Relaxed structures: AgAlS2

In AgAlS2, one Ag atom in 9 was replaced by Cr, As or Nb. All runs used one cell of 36 atoms, in which the atoms and the lattice relaxed.

Cr substituting for Ag in AgAlS2 (P3m1), 1 in 9, spin-polarized, relaxed in r2SCAN:
{"group": "R3m", "cell": {"a": 10.542, "c": 20.525}, "sites": [["Ag", "3a", 0, 0, 0.3333], ["Ag", "3a", 0, 0, 0.6651], ["Ag", "18c", 0.0065, 0.352, 0.3321], ["Al", "9b", 0.2208, 0.1104, 0.1549], ["Al", "9b", 0.2209, 0.1104, 0.4852], ["Al", "9b", 0.2219, 0.4438, 0.49], ["Cr", "3a", 0, 0, 0.0044], ["S", "3a", 0, 0, 0.2155], ["S", "3a", 0, 0, 0.5466], ["S", "3a", 0, 0, 0.8858], ["S", "9b", 0.1093, 0.5547, 0.0848], ["S", "9b", 0.1094, 0.2188, 0.0848], ["S", "9b", 0.1101, 0.2202, 0.7555], ["S", "18c", 0.0023, 0.3336, 0.2144]]}

Cr substituting for Ag in AgAlS2 (P3m1), 1 in 9, spin-polarized, relaxed in PBEsol:
{"group": "R3m", "cell": {"a": 10.477, "c": 20.228}, "sites": [["Ag", "3a", 0, 0, 0.3344], ["Ag", "3a", 0, 0, 0.6661], ["Ag", "18c", 0.0201, 0.3347, 0.6662], ["Al", "9b", 0.2196, 0.1098, 0.4846], ["Al", "9b", 0.2216, 0.1108, 0.1557], ["Al", "9b", 0.2217, 0.4433, 0.4897], ["Cr", "3a", 0, 0, 0.0053], ["S", "3a", 0, 0, 0.2167], ["S", "3a", 0, 0, 0.5475], ["S", "3a", 0, 0, 0.8868], ["S", "9b", 0.1084, 0.5542, 0.0824], ["S", "9b", 0.1086, 0.2173, 0.0835], ["S", "9b", 0.11, 0.2199, 0.7542], ["S", "18c", 0.0031, 0.3342, 0.2152]]}

As substituting for Ag in AgAlS2 (P3m1), 1 in 9, spin-polarized, relaxed in r2SCAN:
{"group": "R3m", "cell": {"a": 10.576, "c": 20.86}, "sites": [["Ag", "3a", 0, 0, 0.3344], ["Ag", "3a", 0, 0, 0.6686], ["Ag", "18c", 0.0014, 0.2834, 0.9974], ["Al", "9b", 0.2163, 0.4327, 0.4809], ["Al", "9b", 0.2168, 0.1084, 0.49], ["Al", "9b", 0.2211, 0.4421, 0.8263], ["As", "3a", 0, 0, 0.9743], ["S", "3a", 0, 0, 0.2185], ["S", "3a", 0, 0, 0.5521], ["S", "3a", 0, 0, 0.8684], ["S", "9b", 0.1059, 0.5529, 0.7629], ["S", "9b", 0.1069, 0.5534, 0.4184], ["S", "9b", 0.1084, 0.2167, 0.4208], ["S", "18c", 0.0048, 0.3353, 0.5494]]}

As substituting for Ag in AgAlS2 (P3m1), 1 in 9, spin-polarized, relaxed in PBEsol:
{"group": "R3m", "cell": {"a": 10.523, "c": 20.557}, "sites": [["Ag", "3a", 0, 0, 0.3354], ["Ag", "3a", 0, 0, 0.6707], ["Ag", "18c", 0.0003, 0.2764, 0.9973], ["Al", "9b", 0.2149, 0.1074, 0.4902], ["Al", "9b", 0.2164, 0.4328, 0.4802], ["Al", "9b", 0.2208, 0.4417, 0.8268], ["As", "3a", 0, 0, 0.9763], ["S", "3a", 0, 0, 0.2196], ["S", "3a", 0, 0, 0.5544], ["S", "3a", 0, 0, 0.8678], ["S", "9b", 0.1052, 0.5526, 0.7627], ["S", "9b", 0.1055, 0.5527, 0.4162], ["S", "9b", 0.1078, 0.2156, 0.4192], ["S", "18c", 0.0054, 0.3351, 0.5502]]}

Nb substituting for Ag in AgAlS2 (P3m1), 1 in 9, spin-polarized, relaxed in r2SCAN:
{"group": "R3m", "cell": {"a": 10.541, "c": 20.731}, "sites": [["Ag", "3a", 0, 0, 0.3343], ["Ag", "3a", 0, 0, 0.667], ["Ag", "18c", 0.0356, 0.3553, 0.6637], ["Al", "9b", 0.2156, 0.1078, 0.4864], ["Al", "9b", 0.2208, 0.4416, 0.4861], ["Al", "9b", 0.2219, 0.4437, 0.8251], ["Nb", "3a", 0, 0, 0.0031], ["S", "3a", 0, 0, 0.2181], ["S", "3a", 0, 0, 0.5493], ["S", "3a", 0, 0, 0.8819], ["S", "9b", 0.1059, 0.2118, 0.0883], ["S", "9b", 0.1109, 0.2218, 0.7543], ["S", "9b", 0.111, 0.2221, 0.4184], ["S", "18c", 0.0031, 0.3358, 0.2139]]}

Nb substituting for Ag in AgAlS2 (P3m1), 1 in 9, spin-polarized, relaxed in PBEsol:
{"group": "R3m", "cell": {"a": 10.481, "c": 20.436}, "sites": [["Ag", "3a", 0, 0, 0.3355], ["Ag", "3a", 0, 0, 0.6685], ["Ag", "18c", 0.0423, 0.3662, 0.6639], ["Al", "9b", 0.2139, 0.1069, 0.4862], ["Al", "9b", 0.221, 0.4419, 0.4851], ["Al", "9b", 0.221, 0.442, 0.8264], ["Nb", "3a", 0, 0, 0.0035], ["S", "3a", 0, 0, 0.2195], ["S", "3a", 0, 0, 0.551], ["S", "3a", 0, 0, 0.8827], ["S", "9b", 0.1039, 0.2077, 0.0876], ["S", "9b", 0.111, 0.5555, 0.083], ["S", "9b", 0.1111, 0.5556, 0.4189], ["S", "18c", 0.0001, 0.3295, 0.5482]]}
